Crystal record: MgAu2GeO4 (I-4)

This crystal was modelled from MgAg2GeO4 (I-4) by replacing Ag by Au.

How was it computed?
Structure relaxed by r2SCAN in our DFT code. Relaxed separately: PBEsol (our DFT code) and the machine-learned potential MACE-MPA-0.

Computing times, on virtual CPUs of a shared AMD EPYC server
Method | k-points | One run
r2SCAN (our DFT code) | 10×10×10 | 2.3 min on 1 CPU
PBEsol (our DFT code) | 10×10×10 | 77 s on 1 CPU
MS2 (VASP) | 10×10×10 | not given
TASK (VASP) | 10×10×10 | not given
HISS (our DFT code) | 10×10×10 | 53 s on 16 CPUs
MACE-MPA-0 | n/a | under 1 s on 1 CPU
One run is the wall time to compute the 8-atom cell from scratch, at fixed geometry with those k-points, plus any analysis of its bands, orbitals and charges, which differs between methods.

A machine-learned potential finds that this structure, once disturbed, distorts and gains at least 141 meV per atom. The density of states is a broadened average over interpolated bands, and can be 20% or more from the value at the Fermi level itself.

Where are the atoms?
data_MgAu2GeO4
_symmetry_space_group_name_H-M 'I-4'
_symmetry_Int_Tables_number 82
_cell_length_a 5.054
_cell_length_b 5.054
_cell_length_c 8.737
_cell_angle_alpha 90
_cell_angle_beta 90
_cell_angle_gamma 90
loop_
_atom_site_label
_atom_site_fract_x
_atom_site_fract_y
_atom_site_fract_z
O1 0.1575 0.265 0.3668
Mg1 0 0 0.5
Ge1 0 0.5 0.25
Au1 0 0 0
Au2 0.5 0 0.25

What does the calculation predict?
Property | Method and value
Formation energy (eV/atom) | r2SCAN gives −1.132, PBEsol gives −1.010, MACE-MPA-0 gives −1.155
Volume per atom (Å³) | r2SCAN gives 13.95, PBEsol gives 13.80, MACE-MPA-0 gives 14.55
Density of states at E_F (states/eV per atom) | r2SCAN gives 0.36, PBEsol gives 0.39
Highest phonon at Γ (cm⁻¹) | r2SCAN gives 768, PBEsol gives 729, MACE-MPA-0 gives 693

It has no band gap in r2SCAN, and the states at the Fermi level are mainly Au d and O p.

What is known of its stability?
At 0 K, r2SCAN finds it unstable, with imaginary vibration at the zone centre (down to 132i cm⁻¹).